Relaxed structures: TaAs

In TaAs, one As atom in 18 was replaced by P, Ge or Sb. All runs used one cell of 36 atoms, in which the atoms and the lattice relaxed.

P substituting for As in TaAs (I41md), 1 in 18, relaxed in PBEsol (VASP):
{"group": "Imm2", "cell": {"a": 10.257, "b": 10.275, "c": 11.617}, "sites": [["As", "2b", 0, 0.5, 0.5841], ["As", "4c", 0.1656, 0, 0.0848], ["As", "4c", 0.1667, 0.5, 0.3343], ["As", "4d", 0, 0.1673, 0.5845], ["As", "4d", 0, 0.334, 0.8335], ["As", "8e", 0.1673, 0.3334, 0.0838], ["As", "8e", 0.1674, 0.1678, 0.3348], ["P", "2a", 0, 0, 0.8335], ["Ta", "2a", 0, 0, 0.4166], ["Ta", "2b", 0, 0.5, 0.1663], ["Ta", "4c", 0.1637, 0, 0.6692], ["Ta", "4c", 0.1668, 0.5, 0.9164], ["Ta", "4d", 0, 0.1675, 0.167], ["Ta", "4d", 0, 0.3335, 0.4165], ["Ta", "8e", 0.1627, 0.1637, 0.915], ["Ta", "8e", 0.1671, 0.3336, 0.6664]]}

Ge substituting for As in TaAs (I41md), 1 in 18, relaxed in PBEsol (VASP):
{"group": "Imm2", "cell": {"a": 10.277, "b": 10.333, "c": 11.589}, "sites": [["As", "2b", 0, 0.5, 0.4153], ["As", "4c", 0.1663, 0, 0.9145], ["As", "4c", 0.1675, 0.5, 0.1659], ["As", "4d", 0, 0.1663, 0.4166], ["As", "4d", 0, 0.3334, 0.6655], ["As", "8e", 0.1663, 0.1664, 0.1656], ["As", "8e", 0.1667, 0.3337, 0.9156], ["Ge", "2a", 0, 0, 0.6657], ["Ta", "2a", 0, 0, 0.0833], ["Ta", "2b", 0, 0.5, 0.8331], ["Ta", "4c", 0.1664, 0, 0.3334], ["Ta", "4c", 0.1668, 0.5, 0.5838], ["Ta", "4d", 0, 0.1674, 0.8335], ["Ta", "4d", 0, 0.3338, 0.084], ["Ta", "8e", 0.1666, 0.3331, 0.3334], ["Ta", "8e", 0.1671, 0.1673, 0.5842]]}

Sb substituting for As in TaAs (I41md), 1 in 18, relaxed in PBEsol (VASP):
{"group": "Imm2", "cell": {"a": 10.317, "b": 10.359, "c": 11.647}, "sites": [["As", "2a", 0, 0, 0.5845], ["As", "4c", 0.1658, 0.5, 0.0838], ["As", "4c", 0.1678, 0, 0.8358], ["As", "4d", 0, 0.1662, 0.3341], ["As", "4d", 0, 0.331, 0.5833], ["As", "8e", 0.1644, 0.3347, 0.8331], ["As", "8e", 0.1669, 0.1651, 0.0854], ["Sb", "2b", 0, 0.5, 0.336], ["Ta", "2a", 0, 0, 0.1668], ["Ta", "2b", 0, 0.5, 0.9165], ["Ta", "4c", 0.1647, 0.5, 0.6653], ["Ta", "4c", 0.167, 0, 0.4162], ["Ta", "4d", 0, 0.1663, 0.9168], ["Ta", "4d", 0, 0.3285, 0.1615], ["Ta", "8e", 0.1671, 0.1659, 0.6666], ["Ta", "8e", 0.1717, 0.3261, 0.4188]]}
